Relaxed structures from a DFT study of interstitial Si in AlAs (F-43m)

They can include metastable forms, forms that only their symmetry keeps from distorting, and reference structures, such as a clean host or a free molecule. Many lattices were held, and may come from another functional.

A supercell with the defect (32 Al, 32 As and 1 Si atoms, charge +2), relaxed in r2SCAN:
65
Lattice="0 11.3537 0 -11.3537 0 0 0 0 11.3537" pbc="T T T"
Al -2.847 2.863 0.025
Al -0.024 5.686 0.025
Al -8.489 8.505 0.025
Al -5.666 11.329 0.024
Al -8.41 2.941 0.103
Al -0.102 11.25 0.103
As -9.934 1.418 1.42
As -4.257 1.418 1.416
As -1.428 4.265 1.429
As -9.934 7.095 1.416
As -4.257 7.095 1.426
As -7.087 9.925 1.428
As -7.031 4.321 1.485
As -1.484 9.869 1.485
Al -0.024 2.863 2.848
Al -2.844 5.683 2.845
Al -5.669 8.508 2.845
Al -8.489 11.329 2.848
Al -2.86 0.007 2.861
Al -5.653 2.831 2.86
Al -8.521 5.699 2.861
Al -11.346 8.493 2.86
As -7.099 1.418 4.258
As -1.415 1.418 4.258
As -9.934 4.253 4.258
As -4.257 4.262 4.258
As -7.091 7.095 4.258
As -1.425 7.095 4.258
As -9.934 9.937 4.258
As -4.258 9.928 4.258
Al -5.654 0.007 5.655
Al -2.86 2.831 5.654
Al -8.489 2.863 5.667
Al -11.346 5.699 5.654
Al -5.669 5.684 5.67
Al -8.521 8.493 5.655
Al -2.844 8.508 5.67
Al -0.024 11.329 5.667
As -1.484 4.322 7.032
As -7.032 9.869 7.033
As -9.934 1.418 7.097
As -4.257 1.418 7.1
As -7.087 4.265 7.088
As -9.934 7.095 7.1
As -4.258 7.095 7.091
As -1.428 9.925 7.088
Al -0.103 2.942 8.411
Al -8.411 11.251 8.413
Al -5.666 2.863 8.49
Al -8.489 5.686 8.49
Al -2.86 5.699 8.522
Al -5.654 8.493 8.522
Al -0.024 8.505 8.49
Al -2.847 11.328 8.49
Si -9.935 1.42 9.935
As -7.095 1.418 9.935
As -1.419 1.418 9.935
As -9.934 4.256 9.935
As -4.257 4.253 9.935
As -7.099 7.095 9.935
As -1.415 7.095 9.935
As -9.934 9.933 9.935
As -4.257 9.937 9.935
Al -5.653 5.699 11.347
Al -2.86 8.493 11.347

A supercell with the defect (108 Al, 108 As and 1 Si atoms, charge +2), relaxed in r2SCAN:
217
Lattice="0 17.0306 0 -17.0306 0 0 0 0 17.0306" pbc="T T T"
Al -5.684 -0.001 0.001
Al -8.508 2.839 0.001
Al -2.859 2.867 0.029
Al -5.681 5.681 0.005
Al -0.029 5.697 0.029
Al -14.191 8.522 0.001
Al -8.508 8.522 -0.001
Al -2.842 8.519 0.005
Al -11.349 11.35 0.005
Al -5.683 11.347 0
Al -0.001 11.346 0.001
Al -14.163 14.171 0.029
Al -8.512 14.188 0.005
Al -11.334 17.001 0.029
Al -14.086 2.944 0.106
Al -0.106 16.924 0.106
As -15.611 1.419 1.423
As -9.933 1.422 1.418
As -4.26 1.415 1.419
As -7.097 4.258 1.42
As -1.432 4.269 1.432
As -15.608 7.098 1.419
As -9.921 7.109 1.426
As -4.261 7.099 1.42
As -12.773 9.934 1.42
As -7.096 9.934 1.421
As -1.42 9.934 1.42
As -15.615 12.77 1.419
As -9.931 12.769 1.42
As -4.272 12.758 1.427
As -12.761 15.598 1.432
As -7.096 15.61 1.42
As -12.702 4.329 1.491
As -1.491 15.54 1.491
Al -5.681 2.843 2.843
Al -8.508 5.681 2.842
Al -11.349 8.522 2.842
Al -5.679 8.518 2.841
Al -0.005 8.519 2.843
Al -14.187 11.349 2.843
Al -2.843 11.346 2.843
Al -8.513 11.351 2.842
Al -5.684 14.188 2.843
Al -8.512 17.026 2.843
Al -2.872 0.008 2.872
Al -11.32 2.83 2.872
Al -0.029 2.867 2.859
Al -14.201 5.71 2.872
Al -2.856 5.694 2.856
Al -17.023 14.158 2.872
Al -11.336 14.174 2.856
Al -14.164 17.002 2.859
As -12.774 1.422 4.26
As -7.096 1.418 4.257
As -1.419 1.415 4.26
As -15.608 4.257 4.26
As -9.921 4.265 4.271
As -4.261 4.257 4.261
As -12.766 7.109 4.271
As -7.094 7.098 4.26
As -1.419 7.099 4.261
As -15.612 9.934 4.257
As -9.933 9.936 4.26
As -4.26 9.932 4.26
As -12.774 12.769 4.262
As -7.098 12.77 4.26
As -1.427 12.758 4.272
As -15.615 15.611 4.26
As -9.931 15.611 4.261
As -4.272 15.603 4.272
Al -5.683 0 5.684
Al -0.001 -0.001 5.685
Al -14.191 2.839 5.684
Al -8.508 2.839 5.683
Al -2.842 2.843 5.681
Al -11.349 5.681 5.683
Al -5.679 5.68 5.679
Al -0.004 5.681 5.681
Al -14.191 8.522 5.683
Al -8.514 8.517 5.678
Al -2.841 8.518 5.68
Al 0 11.347 5.684
Al -11.35 11.351 5.679
Al -5.678 11.352 5.678
Al -14.187 14.188 5.681
Al -8.513 14.189 5.68
Al -2.843 14.188 5.684
Al -11.349 17.026 5.681
As -15.611 1.419 7.096
As -9.935 1.419 7.096
As -4.257 1.418 7.097
As -12.772 4.258 7.095
As -7.096 4.259 7.096
As -1.42 4.258 7.097
As -15.611 7.095 7.096
As -9.932 7.098 7.098
As -4.26 7.098 7.095
As -12.771 9.934 7.096
As -7.096 9.934 7.096
As -1.421 9.934 7.096
As -15.612 12.773 7.097
As -9.933 12.771 7.095
As -4.26 12.77 7.098
As -12.773 15.611 7.097
As -7.096 15.609 7.096
As -1.42 15.61 7.096
Al -14.191 -0.001 8.508
Al -8.508 0.001 8.508
Al -11.349 2.844 8.511
Al -5.683 2.839 8.509
Al 0 2.839 8.508
Al -14.186 5.682 8.511
Al -8.512 5.68 8.512
Al -2.842 5.681 8.508
Al -11.35 8.519 8.512
Al -5.678 8.517 8.514
Al 0.001 8.522 8.508
Al -14.191 11.348 8.509
Al -8.513 11.352 8.514
Al -2.841 11.351 8.513
Al -11.349 14.188 8.508
Al -5.679 14.189 8.513
Al -0.005 14.188 8.512
Al -2.842 17.026 8.512
As -12.773 1.416 9.932
As -7.096 1.419 9.935
As -1.418 1.422 9.933
As -15.614 4.257 9.932
As -9.93 4.258 9.931
As -4.271 4.265 9.921
As -12.773 7.1 9.931
As -7.097 7.098 9.932
As -1.425 7.109 9.921
As -15.611 9.935 9.935
As -9.932 9.933 9.932
As -4.26 9.936 9.933
As -12.765 12.759 9.921
As -7.094 12.771 9.933
As -1.419 12.769 9.932
As -15.608 15.612 9.933
As -9.921 15.605 9.921
As -4.261 15.611 9.932
Al -11.32 0.009 11.32
Al -8.51 2.844 11.349
Al -2.872 2.83 11.32
Al -14.162 2.868 11.333
Al -17.021 5.71 11.32
Al -11.335 5.695 11.335
Al -5.683 5.681 11.349
Al -14.186 8.52 11.349
Al -2.842 8.522 11.35
Al -11.349 11.347 11.349
Al -0.005 11.35 11.35
Al -14.2 14.158 11.32
Al -8.508 14.188 11.349
Al -2.856 14.174 11.337
Al -5.681 17.026 11.35
Al -0.029 17.001 11.334
Al -8.512 8.519 11.35
Al -5.679 11.351 11.351
As -1.49 4.329 12.702
As -12.702 15.54 12.702
As -15.61 1.42 12.769
As -9.932 1.416 12.773
As -4.26 1.422 12.774
As -12.759 4.271 12.76
As -7.095 4.258 12.772
As -15.614 7.098 12.773
As -9.93 7.1 12.773
As -4.271 7.109 12.766
As -12.772 9.935 12.772
As -7.096 9.934 12.771
As -1.42 9.934 12.773
As -15.608 12.77 12.774
As -9.921 12.759 12.766
As -4.261 12.769 12.774
As -7.097 15.611 12.773
As -1.432 15.598 12.761
Al -0.106 2.945 14.086
Al -14.086 16.924 14.086
Al -8.508 -0.001 14.191
Al -5.684 2.839 14.192
Al -11.333 2.868 14.162
Al -14.162 5.698 14.162
Al -8.51 5.682 14.187
Al -2.872 5.71 14.201
Al -11.349 8.52 14.187
Al -5.683 8.522 14.192
Al 0 8.522 14.191
Al -14.191 11.346 14.192
Al -8.508 11.348 14.192
Al -2.842 11.349 14.188
Al -11.32 14.158 14.201
Al -5.681 14.188 14.188
Al -0.029 14.171 14.164
Al -2.859 17.002 14.164
Si -15.609 1.421 15.609
As -12.769 1.42 15.611
As -7.096 1.419 15.612
As -1.423 1.419 15.611
As -15.611 4.261 15.611
As -9.932 4.257 15.614
As -4.26 4.256 15.609
As -12.773 7.098 15.614
As -7.096 7.095 15.612
As -1.418 7.098 15.608
As -15.611 9.934 15.612
As -9.935 9.935 15.612
As -4.257 9.934 15.612
As -12.774 12.77 15.609
As -7.096 12.773 15.612
As -1.419 12.77 15.616
As -15.611 15.607 15.611
As -9.933 15.612 15.608
As -4.26 15.611 15.616
Al -11.32 5.71 17.021
Al -2.872 14.158 17.023

A supercell with the defect (32 Al, 32 As and 1 Si atoms, charge +2), relaxed in HSE06 with r2SCAN's correction to the forces for the k-mesh:
65
Lattice="0 11.3524 0 -11.3524 0 0 0 0 11.3524" pbc="T T T"
Al -2.843 2.861 0.022
Al -0.022 5.683 0.022
Al -8.491 8.509 0.022
Al -5.67 11.33 0.022
Al -8.402 2.951 0.112
Al -0.112 11.241 0.112
As -9.934 1.419 1.407
As -4.258 1.419 1.413
As -1.428 4.265 1.428
As -9.934 7.095 1.413
As -4.258 7.095 1.425
As -7.088 9.925 1.428
As -7.024 4.328 1.491
As -1.491 9.861 1.491
Al -0.022 2.861 2.843
Al -2.844 5.683 2.844
Al -5.67 8.509 2.844
Al -8.491 11.33 2.843
Al -2.862 0.01 2.862
Al -5.652 2.829 2.862
Al -8.523 5.701 2.862
Al -11.343 8.491 2.862
As -7.102 1.419 4.258
As -1.413 1.419 4.258
As -9.934 4.251 4.258
As -4.258 4.263 4.258
As -7.09 7.095 4.258
As -1.425 7.095 4.258
As -9.934 9.939 4.258
As -4.258 9.927 4.258
Al -5.652 0.01 5.652
Al -2.862 2.829 5.652
Al -8.491 2.861 5.67
Al -11.343 5.701 5.652
Al -5.67 5.683 5.67
Al -8.523 8.491 5.652
Al -2.844 8.509 5.67
Al -0.022 11.33 5.67
As -1.491 4.328 7.024
As -7.024 9.861 7.024
As -9.934 1.419 7.108
As -4.258 1.419 7.102
As -7.088 4.265 7.088
As -9.934 7.095 7.102
As -4.258 7.095 7.09
As -1.428 9.925 7.088
Al -0.112 2.951 8.402
Al -8.402 11.241 8.402
Al -5.67 2.861 8.491
Al -8.491 5.683 8.491
Al -2.862 5.701 8.523
Al -5.652 8.491 8.523
Al -0.022 8.509 8.491
Al -2.843 11.33 8.491
Si -9.933 1.419 9.933
As -7.108 1.419 9.934
As -1.407 1.419 9.934
As -9.934 4.244 9.934
As -4.258 4.251 9.934
As -7.102 7.095 9.934
As -1.413 7.095 9.934
As -9.934 9.945 9.934
As -4.258 9.939 9.934
Al -5.652 5.701 11.343
Al -2.862 8.491 11.343

A supercell with the defect (32 Al, 32 As and 1 Si atoms, charge +2), relaxed in PBEsol with r2SCAN's correction to the forces for the k-mesh:
65
Lattice="0 11.3638 0 -11.3638 0 0 0 0 11.3638" pbc="T T T"
Al -2.844 2.862 0.021
Al -0.021 5.686 0.022
Al -8.5 8.518 0.021
Al -5.676 11.342 0.021
Al -8.409 2.953 0.112
Al -0.111 11.251 0.112
As -9.942 1.421 1.407
As -4.261 1.419 1.414
As -1.429 4.269 1.43
As -9.943 7.101 1.414
As -4.261 7.101 1.427
As -7.094 9.933 1.43
As -7.027 4.335 1.496
As -1.496 9.867 1.497
Al -0.02 2.862 2.845
Al -2.846 5.688 2.846
Al -5.675 8.517 2.847
Al -8.5 11.342 2.845
Al -2.864 0.011 2.865
Al -5.656 2.831 2.865
Al -8.532 5.706 2.865
Al -11.352 8.498 2.865
As -7.109 1.419 4.262
As -1.413 1.419 4.262
As -9.943 4.253 4.262
As -4.261 4.267 4.262
As -7.096 7.102 4.262
As -1.426 7.101 4.262
As -9.943 9.95 4.262
As -4.262 9.936 4.262
Al -5.657 0.011 5.658
Al -2.865 2.831 5.657
Al -8.501 2.861 5.678
Al -11.351 5.706 5.657
Al -5.675 5.688 5.675
Al -8.532 8.498 5.657
Al -2.846 8.517 5.675
Al -0.021 11.342 5.677
As -1.496 4.336 7.028
As -7.027 9.868 7.028
As -9.944 1.419 7.117
As -4.261 1.419 7.11
As -7.093 4.269 7.094
As -9.943 7.101 7.111
As -4.261 7.102 7.097
As -1.429 9.933 7.095
Al -0.111 2.953 8.41
Al -8.41 11.252 8.411
Al -5.677 2.862 8.502
Al -8.501 5.685 8.502
Al -2.865 5.707 8.533
Al -5.656 8.498 8.533
Al -0.02 8.518 8.501
Al -2.844 11.342 8.501
Si -9.943 1.421 9.943
As -7.116 1.419 9.945
As -1.406 1.42 9.943
As -9.944 4.246 9.945
As -4.261 4.253 9.944
As -7.109 7.101 9.944
As -1.413 7.101 9.944
As -4.261 9.949 9.944
As -9.942 9.956 9.943
Al -5.656 5.706 11.352
Al -2.864 8.498 11.353
